In2Ti2O7 (C2/m)

The starting structure is a calculated one, made by putting other elements into a structure from the Materials Project or the Crystallography Open Database and relaxing it with the learned potential PET-OMat.

How was it computed?
Structure relaxed by HSE06 in the program VASP. Also run on that structure: MS-B86bl (VASP). Relaxed separately: r2SCAN (VASP) and the machine-learned potential MACE-MPA-0.

Computing times, on virtual CPUs of a shared Intel Xeon server
Method | k-points | One run
HSE06 (VASP) | 3×3×3 | not given
r2SCAN (VASP) | 5×5×5 | not given
MS-B86bl (VASP) | 5×5×5 | not given
MACE-MPA-0 | n/a | under 1 s on 1 CPU
PBEsol+DMFT (w2dynamics) | 6×6×6 | 7.8 min on 8 CPUs
One run is the wall time to compute the 11-atom cell from scratch, at fixed geometry with those k-points, plus any analysis of its bands, orbitals and charges, which differs between methods. Semilocal runs correct the energies, forces and stresses of HSE06 (VASP) for a coarse k-mesh, and a single run's time leaves them out. DMFT's k-points and times are for primitive cells, which can have fewer atoms, and one run covers its bands and all the iterations of its loop.

MS-B86bl is a meta-GGA “made simple”, meant for molecules on metals. MS-B86bl typically makes a semiconductor's gap 0.8 eV too narrow. The HSE06 k-mesh is coarse, which can put its gap about 0.05 eV off.

Where are the atoms?
Monoclinic, C2/m (No. 12), with a = 6.471 Å, b = 9.080 Å, c = 5.204 Å, β = 100.7°
O 2c (0, 0, 1/2), 4i (0.571, 0, 0.274), 8j (0.231, 0.169, 0.204)
Ti 4i (0.250, 0, 0.398)
In 4g (0, 0.312, 0)

Ti has 5 O at 1.79 to 2.29 Å; In has 6 O at 2.11 to 2.22 Å.

What does the calculation predict?
Property | Method and value
Band gap (eV) | HSE06 gives 4.88, r2SCAN gives 3.78, MS-B86bl gives 3.63
Formation energy (eV/atom) | HSE06 gives −2.526, r2SCAN gives −2.654, MACE-MPA-0 gives −2.529
Volume per atom (Å³) | HSE06 gives 13.66, r2SCAN gives 13.76, MACE-MPA-0 gives 14.20
Bulk modulus (GPa) | MACE-MPA-0 gives 121
Harmonic-mean electron mass (m_e) | MS-B86bl gives 0.840
Shear modulus (GPa) | MACE-MPA-0 gives 41
Debye temperature from elasticity (K) | MACE-MPA-0 gives 409
Highest TO phonon at Γ (cm⁻¹) | MACE-MPA-0 gives 811

In HSE06 the gap is direct; the valence edge is mainly O p; the conduction edge is mainly In s, Ti d and O s. Dynamical mean-field theory (PBEsol+DMFT in w2dynamics; U = 4.6 eV and J = 0.57 eV on Ti d; a static U of 8 eV on O p) describes the paramagnet at 600 K. Such results depend on U and J, and a gap is typically 0.6 eV off. The paramagnet is an insulator, whose states are 3% Ti d just below the gap and 87% just above. It has a gap of about 4.7 eV and no large unscreened d moment.

What is known of its stability?
At 0 K, PBEsol in the program VASP finds no imaginary vibration at the zone centre.